Trigonal CuGaSSe from first principles

CuGaSSe was built from InGaSSe (P-3m1; itself made from InSe by substitution) by replacing In by Cu.

We optimised the atoms and lattice with plane-wave PBE+D3(BJ) in VASP, keeping the symmetry.

Computing times, on virtual CPUs of a shared server
Method | k-points | One run
PBE+D3(BJ) (VASP) | 13×13×3 | 3 min on 2 CPUs
One run is the wall time to compute the 8-atom cell from scratch, at fixed geometry with those k-points, plus any analysis of its bands, orbitals and charges, which differs between methods.

An atom moved by 0.9 Å as the cell relaxed, so its bonds may not be those that it was built with. The cell's proportions changed by 42% as it relaxed. A machine-learned potential finds that this structure, once disturbed, distorts and gains at least 192 meV per atom. The density of states is a broadened average over interpolated bands, and can be 20% or more from the value at the Fermi level itself. The formation energy's elemental references include the S8 molecule.

The crystal is trigonal (P-3m1). Its primitive cell in extended XYZ format, in Å:
8
Lattice="3.981 0 0 -1.9905 3.4476 0 0 0 11.9374" pbc="T T T"
S 1.99 1.149 7.309
S 0 2.298 4.629
Ga 1.99 1.149 3.715
Ga 0 2.298 8.223
Se 0 2.298 1.272
Se 1.99 1.149 10.665
Cu 0 2.298 10.686
Cu 1.99 1.149 1.251

Method | Formation energy (eV/atom) | Volume per atom (Å³) | Density of states at E_F (states/eV per atom)
PBE+D3(BJ) | −0.197 | 20.48 | 0.44

It has no band gap in PBE+D3(BJ).